Triclinic Zn3CdSb4P4 from first principles

Zn3CdSb4P4 was modelled from CdSbP (C2) by replacing 75% of the Cd by Zn in an ordered pattern.

Method
The geometry is from r2SCAN (our DFT code, 500 eV cutoff). Single-point runs followed with the hybrid HSE06 (VASP). Values from PBEsol (our DFT code) follow a separate relaxation.

Computing times, on virtual CPUs of a shared AMD EPYC server
Method | k-points | One run
r2SCAN (our DFT code) | 4×4×3 | 1.9 min on 1 CPU
PBEsol (our DFT code) | 4×4×3 | 69 s on 1 CPU
r2SCAN+SOC (our DFT code) | 4×4×3 | 2.6 min on 2 CPUs
HSE06 (VASP) | 3×2×2 | not given
HSEsol (VASP) | 3×2×2 | not given
One run is the wall time to compute the 12-atom cell from scratch, at fixed geometry with those k-points, plus any analysis of its bands, orbitals and charges, which differs between methods.

Spin-orbit coupling is left out of the properties listed below, though the crystal holds Sb. The formation energy's elemental references include orthorhombic P.

Properties
Property | Method and value
Band gap (eV) | r2SCAN gives 0.09, HSE06 gives 0.38, PBEsol gives 0.00
Formation energy (eV/atom) | r2SCAN gives −0.043, PBEsol gives 0.008
Volume per atom (Å³) | r2SCAN gives 23.96, PBEsol gives 23.00
Bulk modulus (GPa) | PBEsol gives 46
Shear modulus (GPa) | PBEsol gives 25

Stability
At 0 K, r2SCAN finds no imaginary vibration at the zone centre. Its r2SCAN energy of mixing from CdSbP and ZnSbP in the C2 structure is +7 meV/atom.

Structure
The crystal is triclinic (P1). Its primitive cell in extended XYZ format, in Å:
12
Lattice="2.2739 -5.6469 0.0007 2.3559 0.0008 5.5927 -6.7475 -0.0023 5.5895" pbc="T T T"
P -3.944 -1.549 6.569
P 0.506 -1.576 6.619
P -0.456 -1.551 4.616
P -2.532 -1.575 10.158
Cd -2.122 -5.634 11.176
Zn -2.196 -0.05 5.594
Zn 1.14 -2.255 2.763
Zn -0.982 -2.297 8.418
Sb 2.9 -3.725 4.296
Sb -1.558 -3.824 4.345
Sb -2.739 -3.763 6.891
Sb 1.714 -3.797 6.838